Crystal record: GeCO4 (Cc)

This crystal was built from SiCO4 (Cc; itself made from SiO2 by substitution) by replacing Si by Ge.

The geometry is from PBEsol (VASP, 520 eV cutoff) under symmetry constraints. Single-point runs followed with the hybrid PBE0@PBE (GPAW). Values from the machine-learned potential SevenNet-l3i5 follow a separate relaxation.

Computing times, on virtual CPUs of a shared server
Method | k-points | One run
PBEsol (VASP) | 7×7×4 | not given
LAK (VASP) | 7×7×4 | not given
PBE0@PBE (GPAW) | 4×4×2 | 4.6 min on 4 CPUs
SevenNet-l3i5 | n/a | 1 s on 1 CPU
One run is the wall time to compute the 12-atom cell from scratch, at fixed geometry with those k-points, plus any analysis of its bands, orbitals and charges, which differs between methods.

The formation energy's elemental references include diamond-cubic C.

The crystal is monoclinic (Cc). Its primitive cell in POSCAR format:
GeCO4
1.0
3.9876 -2.2207 -0.0674
3.9876 2.2207 -0.0674
-3.1296 0 7.5428
C O Ge
2 8 2
Direct
0.3218 0.0531 0.314
0.0531 0.3218 0.814
0.8359 0.4782 0.6666
0.3993 0.2564 0.8387
0.9993 0.0602 0.2812
0.0602 0.9993 0.7812
0.2564 0.3993 0.3387
0.4782 0.8359 0.1666
0.5636 0.9174 0.4596
0.9174 0.5636 0.9596
0.6786 0.9361 0.6899
0.9361 0.6786 0.1899

Property | Method and value
Band gap (eV) | PBEsol gives 4.25, PBE0@PBE gives 7.10
Formation energy (eV/atom) | PBEsol gives −1.345, SevenNet-l3i5 gives −1.227
Volume per atom (Å³) | PBEsol gives 11.05, SevenNet-l3i5 gives 11.53
Bulk modulus (GPa) | SevenNet-l3i5 gives 45
Harmonic-mean electron mass (m_e) | PBEsol gives 0.645

In PBEsol the gap is indirect; the valence edge is mainly O p; the conduction edge is mainly O p, Ge s and O s. Local-orbital RPBE in the program SIESTA disagrees on the harmonic-mean electron mass, giving 0.809 m_e.

At 0 K, SevenNet-l3i5 finds no imaginary vibration in a supercell of 48 atoms.